Relaxed structures: NbWMo2S8

One point defect at a time was put into NbWMo2S8: S vacancy (site 1 of 4); S vacancy (site 4 of 4). The perfect cell has 24 atoms. Its lattice was held, and the atoms relaxed.

A neutral S vacancy (site 1 of 4) in NbWMo2S8 (Pmm2), 24-atom cell, relaxed in PBE+D3(BJ) (GPAW):
23
Lattice="-6.3785 0 0 3.1893 5.5298 0 0 0 -11.9381" pbc="T T T"
S -4.784 0.949 -10.383
S -1.595 0.948 -10.384
S -3.191 3.67 -10.353
S 0.002 3.67 -10.353
S -3.157 1.859 -7.513
S -0.033 1.859 -7.513
S -1.595 4.564 -7.511
S 1.595 4.602 -7.477
Mo -4.784 0.916 -5.98
Mo -1.595 0.9 -5.961
Mo -3.204 3.69 -5.958
Mo 0.015 3.69 -5.958
S -3.202 1.829 -4.424
S 0.013 1.829 -4.424
S -1.595 4.619 -4.424
S -4.784 0.951 -1.566
S -1.595 0.954 -1.567
S -3.188 3.666 -1.599
S -0.002 3.666 -1.599
W -3.189 1.867 -0.002
W -0.001 1.867 -0.002
Nb -1.595 4.592 -0.002
Nb 1.595 4.592 -0.008

A neutral S vacancy (site 4 of 4) in NbWMo2S8 (Pmm2), 24-atom cell, relaxed in PBE+D3(BJ) (GPAW):
23
Lattice="-6.3785 0 0 3.1893 5.5298 0 0 0 -11.9381" pbc="T T T"
W -3.238 1.827 -11.921
W 0.049 1.827 -11.921
Nb 1.595 4.599 -11.916
S -1.595 0.985 -10.373
S -3.147 3.652 -10.368
S -0.043 3.652 -10.368
S -4.784 0.935 -10.336
S -3.189 1.848 -7.529
S 0 1.848 -7.529
S -1.595 4.61 -7.528
S 1.595 4.61 -7.527
Mo -4.784 0.925 -5.982
Mo -1.595 0.924 -5.98
Mo -3.189 3.689 -5.978
Mo 0 3.689 -5.978
S -3.19 1.845 -4.428
S 0 1.845 -4.428
S -1.595 4.615 -4.426
S 1.595 4.612 -4.425
S -3.213 3.626 -1.566
S 0.024 3.626 -1.566
S -1.595 0.95 -1.534
Nb -1.595 4.674 -0.03
